Relaxed structures: CsCdBr3

In CsCdBr3, a fraction x of the Cs atoms was replaced by Rb. Every composition used one cell of 10 atoms with 2 of these sites, and the atoms and the lattice relaxed.

CsCdBr3 (Pm-3m), relaxed in AM05 (SIESTA):
{"group": "Pm-3m", "cell": {"a": 5.563}, "sites": [["Br", "3c", 0, 0.5, 0.5], ["Cd", "1b", 0.5, 0.5, 0.5], ["Cs", "1a", 0, 0, 0]]}

CsRbCd2Br6 (Fm-3m), unstable to distortion according to a learned potential, relaxed in PBE+D3(BJ) (VASP):
{"group": "Fm-3m", "cell": {"a": 11.048}, "sites": [["Br", "24d", 0, 0.25, 0.25], ["Cd", "8c", 0.25, 0.25, 0.25], ["Cs", "4b", 0, 0, 0.5], ["Rb", "4a", 0, 0, 0]]}

CsRbCd2Br6 (Fm-3m), unstable to distortion according to a learned potential, relaxed in AM05 (SIESTA):
{"group": "Fm-3m", "cell": {"a": 11.098}, "sites": [["Br", "24d", 0, 0.25, 0.25], ["Cd", "8c", 0.25, 0.25, 0.25], ["Cs", "4b", 0, 0, 0.5], ["Rb", "4a", 0, 0, 0]]}

RbCdBr3 (Pm-3m), relaxed in PBEsol (Quantum ESPRESSO):
{"group": "Pm-3m", "cell": {"a": 5.461}, "sites": [["Br", "3c", 0, 0.5, 0.5], ["Cd", "1b", 0.5, 0.5, 0.5], ["Rb", "1a", 0, 0, 0]]}

RbCdBr3 (Pm-3m), relaxed in AM05 (SIESTA):
{"group": "Pm-3m", "cell": {"a": 5.533}, "sites": [["Br", "3c", 0, 0.5, 0.5], ["Cd", "1b", 0.5, 0.5, 0.5], ["Rb", "1a", 0, 0, 0]]}
